Relaxed structures: LiNbO3

Shear strain was applied to LiNbO3 between [1-100] and [0001]. The strain is the decrease of the right angle between them, in hundredths of a radian. Only the atoms relaxed in the strained cells.

LiNbO3 (R3c), +2.25% shear strain between [1-100] and [0001], relaxed in PBE (Quantum ESPRESSO):
{"group": "Cc", "cell": {"a": 8.989, "b": 5.189, "c": 5.493, "beta": 121.76}, "sites": [["Li", "4a", 0.0326, 0.2489, 0.8453], ["Nb", "4a", 0.253, 0.2482, 0.501], ["O", "4a", 0.1648, 0.0545, 0.6904], ["O", "4a", 0.2884, 0.4305, 0.188], ["O", "4a", 0.483, 0.1262, 0.6908]]}

LiNbO3 (R3c), +4.5% shear strain between [1-100] and [0001], relaxed in PBE (Quantum ESPRESSO):
{"group": "Cc", "cell": {"a": 8.991, "b": 5.189, "c": 5.436, "beta": 120.84}, "sites": [["Li", "4a", 0.0336, 0.2485, 0.8463], ["Nb", "4a", 0.2552, 0.2465, 0.5008], ["O", "4a", 0.1641, 0.0539, 0.6914], ["O", "4a", 0.2871, 0.4296, 0.186], ["O", "4a", 0.4817, 0.1263, 0.691]]}

LiNbO3 (R3c), +6.75% shear strain between [1-100] and [0001], relaxed in PBE (Quantum ESPRESSO):
{"group": "Cc", "cell": {"a": 8.993, "b": 5.189, "c": 5.38, "beta": 119.91}, "sites": [["Li", "4a", 0.0347, 0.2489, 0.8478], ["Nb", "4a", 0.2572, 0.245, 0.5007], ["O", "4a", 0.1636, 0.0537, 0.6928], ["O", "4a", 0.2859, 0.4284, 0.1835], ["O", "4a", 0.4805, 0.1265, 0.6906]]}
